Relaxed structures: Ti

In pure Ti, every Ti atom was replaced by Zr or Hf. Each began in the structure of Ti, and the atoms and the lattice relaxed within its symmetry.

Zr (P63/mmc), relaxed in PBEsol (ABINIT):
{"group": "P6_3/mmc", "cell": {"a": 3.184, "c": 5.118}, "sites": [["Zr", "2c", "1/3", "2/3", 0.25]]}

Hf (P63/mmc), relaxed in PBEsol (ABINIT):
{"group": "P6_3/mmc", "cell": {"a": 3.162, "c": 4.998}, "sites": [["Hf", "2c", "1/3", "2/3", 0.25]]}

Hf (P63/mmc), relaxed in rSCAN (GPAW):
{"group": "P6_3/mmc", "cell": {"a": 3.202, "c": 5.036}, "sites": [["Hf", "2c", "1/3", "2/3", 0.25]]}
